Trigonal LaAgCdP2 from first principles

The starting structure is a calculated one, made by putting other elements into a structure from the Materials Project or the Crystallography Open Database and relaxing it with the learned potential PET-OMat.

The geometry is from HSE06 (VASP, 450 eV cutoff) under symmetry constraints. Single-point runs followed with RPA@r2SCAN (VASP). Values from r2SCAN (VASP) follow a separate relaxation.

Computing times, on virtual CPUs of a shared Intel Xeon server
Method | k-points | One run
HSE06 (VASP) | 4×4×3 | not given
r2SCAN (VASP) | 7×7×4 | not given
rSCAN (GPAW) | 7×7×4 | 2.7 min on 2 CPUs
PBEsol0 (VASP) | 4×4×2 | not given
RPA@r2SCAN (VASP) | n/a | not given
One run is the wall time to compute the 5-atom cell from scratch, at fixed geometry with those k-points, plus any analysis of its bands, orbitals and charges, which differs between methods. Semilocal runs correct the energies, forces and stresses of HSE06 (VASP) for a coarse k-mesh, and a single run's time leaves them out. The RPA's time for a cell covers about twenty starts of its program, on the primitive cell and several k-meshes, which count as one run.

The formation energy's elemental references include orthorhombic P. The RPA's numerical error is about 5 meV per atom in a crystal with a clear gap and 15 in one without, or at times three times that, so it doesn't resolve smaller differences. The HSE06 k-mesh is coarse, which can put its gap about 0.05 eV off.

Trigonal, P3m1 (No. 156), with a = 4.307 Å, c = 6.993 Å
P 1b (1/3, 2/3, 0.747), 1c (2/3, 1/3, 0.226)
Ag 1b (1/3, 2/3, 0.342)
Cd 1c (2/3, 1/3, 0.608)
La 1a (0, 0, 0.000)

At 0 K, the machine-learned potential PET-OMat-S finds no imaginary vibration in a supercell of 20 atoms.

Property | Method and value
Band gap (eV) | HSE06 gives 1.23, r2SCAN gives 0.96
Formation energy (eV/atom) | HSE06 gives −0.819, r2SCAN gives −0.834, RPA@r2SCAN gives −0.748
Volume per atom (Å³) | HSE06 gives 22.47, r2SCAN gives 22.51
Harmonic-mean electron mass (m_e) | HSE06 gives 0.381, r2SCAN gives 0.424
Harmonic-mean hole mass (m_e) | HSE06 gives 0.24, r2SCAN gives 0.28

In HSE06 the gap is indirect; the valence edge is mainly P p and Ag d. The hybrid PBEsol0 in the program VASP disagrees on the band gap, giving 1.80 eV. PBEsol in the program VASP disagrees on the band gap, giving 0.61 eV.